Relaxed structures: YPtBi

In YPtBi, a fraction x of the Y atoms was replaced by Sc. Every composition used one cell of 12 atoms with 4 of these sites, and the atoms and the lattice relaxed.

Y3ScPt4Bi4 (P-43m), relaxed in LDA (VASP):
{"group": "P-43m", "cell": {"a": 6.555}, "sites": [["Bi", "1a", 0, 0, 0], ["Bi", "3c", 0, 0.5, 0.5], ["Pt", "4e", 0.256, 0.256, 0.744], ["Sc", "1b", 0.5, 0.5, 0.5], ["Y", "3d", 0, 0, 0.5]]}

Y3ScPt4Bi4 (P-43m), relaxed in r2SCAN (our DFT code):
{"group": "P-43m", "cell": {"a": 6.652}, "sites": [["Bi", "1a", 0, 0, 0], ["Bi", "3c", 0, 0.5, 0.5], ["Pt", "4e", 0.2569, 0.2569, 0.7431], ["Sc", "1b", 0.5, 0.5, 0.5], ["Y", "3d", 0, 0, 0.5]]}

YScPt2Bi2 (P-4m2), relaxed in PBEsol (our DFT code):
{"group": "P-4m2", "cell": {"a": 4.632, "c": 6.555}, "sites": [["Bi", "1a", 0, 0, 0], ["Bi", "1c", 0.5, 0.5, 0.5], ["Pt", "2g", 0, 0.5, 0.2607], ["Sc", "1d", 0, 0, 0.5], ["Y", "1b", 0.5, 0.5, 0]]}

YScPt2Bi2 (P-4m2), relaxed in LDA (VASP):
{"group": "P-4m2", "cell": {"a": 4.599, "c": 6.508}, "sites": [["Bi", "1a", 0, 0, 0], ["Bi", "1c", 0.5, 0.5, 0.5], ["Pt", "2g", 0, 0.5, 0.2605], ["Sc", "1d", 0, 0, 0.5], ["Y", "1b", 0.5, 0.5, 0]]}

YScPt2Bi2 (P-4m2), relaxed in PW91 (SIESTA):
{"group": "P-4m2", "cell": {"a": 4.702, "c": 6.648}, "sites": [["Bi", "1a", 0, 0, 0], ["Bi", "1c", 0.5, 0.5, 0.5], ["Pt", "2g", 0, 0.5, 0.2601], ["Sc", "1d", 0, 0, 0.5], ["Y", "1b", 0.5, 0.5, 0]]}

YSc3Pt4Bi4 (P-43m), relaxed in LDA (VASP):
{"group": "P-43m", "cell": {"a": 6.454}, "sites": [["Bi", "1b", 0.5, 0.5, 0.5], ["Bi", "3d", 0, 0, 0.5], ["Pt", "4e", 0.2546, 0.2546, 0.2546], ["Sc", "3c", 0, 0.5, 0.5], ["Y", "1a", 0, 0, 0]]}

YSc3Pt4Bi4 (P-43m), relaxed in r2SCAN (our DFT code):
{"group": "P-43m", "cell": {"a": 6.544}, "sites": [["Bi", "1b", 0.5, 0.5, 0.5], ["Bi", "3d", 0, 0, 0.5], ["Pt", "4e", 0.2551, 0.2551, 0.2551], ["Sc", "3c", 0, 0.5, 0.5], ["Y", "1a", 0, 0, 0]]}

ScPtBi (F-43m), relaxed in PBEsol (our DFT code):
{"group": "F-43m", "cell": {"a": 6.447}, "sites": [["Bi", "4a", 0, 0, 0], ["Pt", "4d", 0.25, 0.25, 0.75], ["Sc", "4b", 0, 0, 0.5]]}

ScPtBi (F-43m), relaxed in LDA (VASP):
{"group": "F-43m", "cell": {"a": 6.402}, "sites": [["Bi", "4a", 0, 0, 0], ["Pt", "4d", 0.25, 0.25, 0.75], ["Sc", "4b", 0, 0, 0.5]]}

ScPtBi (F-43m), relaxed in PW91 (SIESTA):
{"group": "F-43m", "cell": {"a": 6.545}, "sites": [["Bi", "4a", 0, 0, 0], ["Pt", "4d", 0.25, 0.25, 0.75], ["Sc", "4b", 0, 0, 0.5]]}
